Relaxed structures: MgPb6S7

One point defect at a time was put into MgPb6S7: S vacancy (site 2 of 4); Pb vacancy (site 2 of 3); Li interstitial. The perfect cell has 28 atoms. Its lattice was held, and the atoms relaxed.

MgPb6S7 (P-1), relaxed in r2SCAN:
{"group": "P-1", "cell": {"a": 5.92, "b": 7.229, "c": 9.29, "alpha": 97.73, "beta": 90.0, "gamma": 114.17}, "sites": [["Mg", "1a", 0, 0, 0], ["Pb", "2i", 0.1379, 0.2758, 0.4165], ["Pb", "2i", 0.2881, 0.5761, 0.8597], ["Pb", "2i", 0.4308, 0.8615, 0.2792], ["S", "1d", 0.5, 0, 0], ["S", "2i", 0.0634, 0.1268, 0.7449], ["S", "2i", 0.192, 0.384, 0.1346], ["S", "2i", 0.362, 0.7244, 0.5767]]}

MgPb6S7 (P-1), relaxed in PBEsol:
{"group": "P-1", "cell": {"a": 5.848, "b": 7.131, "c": 9.181, "alpha": 82.42, "beta": 90.0, "gamma": 65.79}, "sites": [["Mg", "1a", 0, 0, 0], ["Pb", "2i", 0.1394, 0.7215, 0.4228], ["Pb", "2i", 0.2876, 0.425, 0.8602], ["Pb", "2i", 0.4288, 0.1426, 0.2794], ["S", "1d", 0.5, 0, 0], ["S", "2i", 0.0651, 0.8699, 0.7421], ["S", "2i", 0.1942, 0.6117, 0.1357], ["S", "2i", 0.3598, 0.2795, 0.5733]]}

A neutral S vacancy (site 2 of 4) in MgPb6S7 (P-1), 28-atom cell, relaxed in r2SCAN:
27
Lattice="6.5957 -2.9598 -0.0181 5.2513 2.9598 9.1742 -1.3444 -5.9196 9.1922" pbc="T T T"
S 5.371 -2.783 2.45
Pb 7.877 -2.93 3.81
S 1.138 -3.021 3.9
Pb 3.994 -2.962 5.326
S 4.016 -0.04 5.323
Pb 6.583 -5.916 6.636
S 6.489 -2.946 6.602
Pb 6.614 0.087 6.563
Pb 2.66 -5.916 7.942
Pb 2.705 0.054 7.902
S 9.473 -0.053 8.019
S 3.055 -3.013 8.088
Mg 5.4 -2.547 8.813
Mg 5.251 -8.785 9.207
S 5.319 -6.202 9.218
S 5.264 -0.037 9.158
S 7.282 -3.041 10.346
S 1.026 -6.017 10.398
Pb 7.91 -0.01 10.442
Pb 7.769 -5.838 10.488
Pb 3.966 -5.962 11.774
Pb 3.921 -0.288 11.948
Pb 6.172 -2.846 12.98
S 6.505 -5.967 13.057
Pb 2.768 -2.881 14.397
S 9.353 -3.009 14.539
S 5.111 -2.964 16.002

A neutral S vacancy (site 2 of 4) in MgPb6S7 (P-1), 28-atom cell, relaxed in PBEsol:
27
Lattice="6.5041 -2.9242 -0.0098 5.1896 2.9242 9.0771 -1.3145 -5.8483 9.0869" pbc="T T T"
S 5.298 -2.793 2.384
Pb 7.765 -2.915 3.807
S 1.178 -2.964 3.861
Pb 3.918 -2.942 5.222
S 3.946 -0.023 5.243
Pb 6.487 -5.859 6.521
S 6.431 -2.943 6.547
Pb 6.511 0.025 6.554
Pb 2.602 -5.849 7.825
Pb 2.666 0.009 7.84
S 2.931 -2.959 7.94
S 9.361 -0.021 7.906
Mg 5.336 -2.795 8.798
Mg 5.179 -8.49 9.114
S 5.267 -5.857 9.125
S 5.19 -0.238 9.088
S 1.022 -5.863 10.285
S 7.386 -2.968 10.305
Pb 7.783 -0.011 10.319
Pb 7.797 -5.806 10.418
Pb 3.892 -5.842 11.682
Pb 3.865 -0.208 11.728
Pb 6.179 -2.873 12.893
S 6.434 -5.85 12.959
Pb 2.692 -2.883 14.216
S 9.139 -2.953 14.315
S 5.049 -2.929 15.841

A neutral Pb vacancy (site 2 of 3) in MgPb6S7 (P-1), 28-atom cell, relaxed in r2SCAN:
27
Lattice="6.5957 -2.9598 -0.0181 5.2513 2.9598 9.1742 -1.3444 -5.9196 9.1922" pbc="T T T"
S 5.338 -2.964 2.309
S 1.283 -2.957 3.885
Pb 7.869 -2.925 3.941
S 3.829 0.004 5.206
Pb 4.06 -2.883 5.36
Pb 6.529 -5.897 6.636
S 6.482 -2.974 6.739
Pb 2.638 0.028 7.839
Pb 2.595 -5.962 7.891
S 2.875 -2.904 7.874
S 9.619 0.014 7.993
Mg 5.264 -2.952 9.149
Mg 5.294 2.555 9.123
S 5.235 -5.595 9.172
S 5.182 -0.063 9.224
S 0.947 -5.95 10.419
S 7.635 -2.945 10.421
Pb 7.878 -0.021 10.411
Pb 7.815 -5.921 10.47
S 4.041 -2.944 11.585
Pb 3.986 -0.001 11.719
Pb 4.007 -5.931 11.762
S 6.542 -5.901 12.964
Pb 6.512 -2.992 13.079
S 9.181 -2.965 14.532
Pb 2.691 -2.996 14.603
S 5.144 -2.912 15.969

A neutral Pb vacancy (site 2 of 3) in MgPb6S7 (P-1), 28-atom cell, relaxed in PBEsol:
27
Lattice="6.5041 -2.9242 -0.0098 5.1896 2.9242 9.0771 -1.3145 -5.8483 9.0869" pbc="T T T"
S 5.259 -2.934 2.324
S 1.284 -2.923 3.866
Pb 7.756 -2.884 3.938
S 3.808 0.009 5.141
Pb 3.992 -2.863 5.252
Pb 6.477 -5.824 6.564
S 6.421 -2.931 6.641
Pb 2.575 -5.876 7.815
S 2.811 -2.883 7.789
Pb 9.104 -2.89 7.754
S 9.487 0.007 7.925
Mg 5.203 -2.888 9.05
Mg 5.241 2.532 9.02
S 5.172 -5.524 9.074
S 5.136 -0.096 9.108
S 0.976 -5.879 10.297
S 7.57 -2.914 10.312
Pb 7.774 -0.02 10.299
Pb 7.732 -5.85 10.36
S 3.969 -2.916 11.497
Pb 3.94 -5.858 11.646
Pb 3.915 -0.001 11.603
S 6.473 -5.83 12.865
Pb 6.435 -2.958 12.999
S 9.072 -2.922 14.338
Pb 2.639 -2.955 14.388
S 5.112 -2.882 15.748

A neutral Li interstitial in MgPb6S7 (P-1), 28-atom cell, relaxed in r2SCAN:
29
Lattice="6.5957 -2.9598 -0.0181 5.2513 2.9598 9.1742 -1.3444 -5.9196 9.1922" pbc="T T T"
S 5.393 -3.035 2.198
Pb 1.195 -0.16 3.611
S 1.295 -3.027 3.879
Pb 4.028 -2.87 5.342
S 3.834 0.12 5.34
Li 8.436 -1.487 5.956
Pb 6.627 -5.785 6.602
Pb 6.277 0.251 6.67
S 6.527 -2.899 6.813
S 9.47 -0.028 7.791
Pb 2.657 -5.96 7.866
S 2.956 -3.007 7.932
Pb 2.675 -0.204 8.163
Mg 5.202 -8.556 9.112
S 5.245 -5.966 9.199
Mg 5.305 -2.883 9.177
S 5.265 -0.268 9.224
S 0.984 -5.995 10.326
Pb 7.904 -0.065 10.366
S 7.602 -3.053 10.494
Pb 1.269 -3.043 10.536
S 4.091 -3.044 11.547
Pb 3.947 -5.92 11.784
Pb 3.977 -0.03 11.771
S 6.495 -6.005 13.132
Pb 6.547 -2.989 13.07
Pb 2.798 -2.744 14.39
S 9.31 -2.845 14.468
S 5.08 -2.869 16.032

A neutral Li interstitial in MgPb6S7 (P-1), 28-atom cell, relaxed in PBEsol:
29
Lattice="6.5041 -2.9242 -0.0098 5.1896 2.9242 9.0771 -1.3145 -5.8483 9.0869" pbc="T T T"
S 5.291 -2.963 2.229
Pb 1.187 -0.15 3.625
S 1.295 -2.987 3.857
Pb 3.961 -2.842 5.233
S 3.788 0.101 5.239
Li 8.358 -1.454 5.909
Pb 6.563 -5.725 6.534
Pb 6.215 0.231 6.593
S 6.452 -2.838 6.715
S 9.349 -0.056 7.734
Pb 2.628 -5.903 7.783
S 2.887 -2.994 7.842
Pb 2.631 -0.198 8.065
Mg 5.147 -8.478 9.026
S 5.194 -5.855 9.096
Mg 5.238 -2.888 9.071
S 5.196 -0.247 9.127
S 1.002 -5.924 10.222
Pb 7.798 -0.072 10.259
Pb 1.275 -3.008 10.406
S 7.531 -3.012 10.394
S 4.031 -2.978 11.439
Pb 3.909 -0.025 11.641
Pb 3.88 -5.851 11.65
S 6.434 -5.919 13.015
Pb 6.48 -2.959 12.987
Pb 2.779 -2.725 14.18
S 9.175 -2.821 14.295
S 5.065 -2.812 15.835
